Orthorhombic Ti5Co6Ni from first principles

The starting structure is a calculated one from the Alexandria database (agm006066771).

Method
The geometry is from r2SCAN (our DFT code, 500 eV cutoff) under symmetry constraints. Single-point runs followed with the hybrid HSE06 (our DFT code). Values from PBEsol (our DFT code) follow a separate relaxation.

Computing times, on virtual CPUs of a shared AMD EPYC server
Method | k-points | One run
r2SCAN (our DFT code) | 9×9×9 | 95 s on 2 CPUs
r2SCAN (VASP) | 9×9×9 | not given
PBEsol (our DFT code) | 9×9×9 | 96 s on 1 CPU
r2SCAN+rVV10 (our DFT code) | 9×9×9 | 56 s on 2 CPUs
HSE06 (our DFT code) | 9×9×9 | 2.2 min on 16 CPUs
One run is the wall time to compute the 12-atom cell from scratch, at fixed geometry with those k-points, plus any analysis of its bands, orbitals and charges, which differs between methods.

The properties listed below are for a state with no moment on Co or Ni. HSE06 tends to make a metal's bands too wide and its moments too large, so a GGA is often nearer to measurement. The density of states is a broadened average over interpolated bands, and can be 20% or more from the value at the Fermi level itself.

Structure
The crystal is orthorhombic (Immm). Its primitive cell in POSCAR format:
Ti5Co6Ni
1.0
-3.9873 0 0
0 6.2252 0
1.9936 -3.1126 -5.9412
Ti Co Ni
5 6 1
Direct
0 0 0
0.6411 0.6411 0.2823
0.3589 0.3589 0.7177
0.3214 0.8214 0.6428
0.6786 0.1786 0.3572
0.5 0.7814 0
0.5 0.2186 0
0.8314 0.0656 0.6628
0.1686 0.9344 0.3372
0.8314 0.5972 0.6628
0.1686 0.4028 0.3372
0 0.5 0

Properties
Formation energy (eV/atom): r2SCAN gives −0.273, PBEsol gives −0.405
Volume per atom (Å³): r2SCAN gives 12.29, PBEsol gives 12.10
Bulk modulus (GPa): PBEsol gives 206
Density of states within 0.4 eV of E_F (states/eV per atom): r2SCAN gives 0.73, HSE06 gives 0.40, PBEsol gives 0.80
Shear modulus (GPa): PBEsol gives 70
Debye temperature from elasticity (K): PBEsol gives 445

It has no band gap in r2SCAN, and the states at the Fermi level are mainly Co d and Ti d. It has none in HSE06 either. The force field EAM disagrees on the shear modulus, giving 41 GPa.

Stability
At 0 K, PBEsol finds no imaginary vibration at the zone centre.